Relaxed structures: Zr3GeO8

Biaxial strain was applied to Zr3GeO8 in the (001) plane. Positive strain is tensile. The atoms and the rest of the lattice relaxed, so that the only stress is the imposed one.

Zr3GeO8 (I-42m), -1.6% biaxial strain in the (001) plane, relaxed in PBE (Quantum ESPRESSO):
{"group": "I-42m", "cell": {"a": 4.961, "c": 10.7}, "sites": [["Ge", "2a", 0, 0, 0], ["O", "8i", 0.1977, 0.1977, 0.66], ["O", "8i", 0.2159, 0.2159, 0.9116], ["Zr", "2b", 0, 0, 0.5], ["Zr", "4d", 0, 0.5, 0.25]]}

Zr3GeO8 (I-42m), -0.8% biaxial strain in the (001) plane, relaxed in PBE (Quantum ESPRESSO):
{"group": "I-42m", "cell": {"a": 5.001, "c": 10.635}, "sites": [["Ge", "2a", 0, 0, 0], ["O", "8i", 0.1971, 0.1971, 0.6602], ["O", "8i", 0.2154, 0.2154, 0.9115], ["Zr", "2b", 0, 0, 0.5], ["Zr", "4d", 0, 0.5, 0.25]]}

Zr3GeO8 (I-42m), +0.8% biaxial strain in the (001) plane, relaxed in PBE (Quantum ESPRESSO):
{"group": "I-42m", "cell": {"a": 5.082, "c": 10.516}, "sites": [["Ge", "2a", 0, 0, 0], ["O", "8i", 0.1957, 0.1957, 0.6604], ["O", "8i", 0.2144, 0.2144, 0.9112], ["Zr", "2b", 0, 0, 0.5], ["Zr", "4d", 0, 0.5, 0.25]]}

Zr3GeO8 (I-42m), +1.6% biaxial strain in the (001) plane, relaxed in PBE (Quantum ESPRESSO):
{"group": "I-42m", "cell": {"a": 5.122, "c": 10.46}, "sites": [["Ge", "2a", 0, 0, 0], ["O", "8i", 0.195, 0.195, 0.6605], ["O", "8i", 0.2138, 0.2138, 0.9111], ["Zr", "2b", 0, 0, 0.5], ["Zr", "4d", 0, 0.5, 0.25]]}

Zr3GeO8 (I-42m), +1.6% biaxial strain in the (001) plane, other dimensions held, relaxed in PBE (Quantum ESPRESSO):
{"group": "I-42m", "cell": {"a": 5.122, "c": 10.571}, "sites": [["Ge", "2a", 0, 0, 0], ["O", "8i", 0.1948, 0.1948, 0.6614], ["O", "8i", 0.2143, 0.2143, 0.9122], ["Zr", "2b", 0, 0, 0.5], ["Zr", "4d", 0, 0.5, 0.25]]}
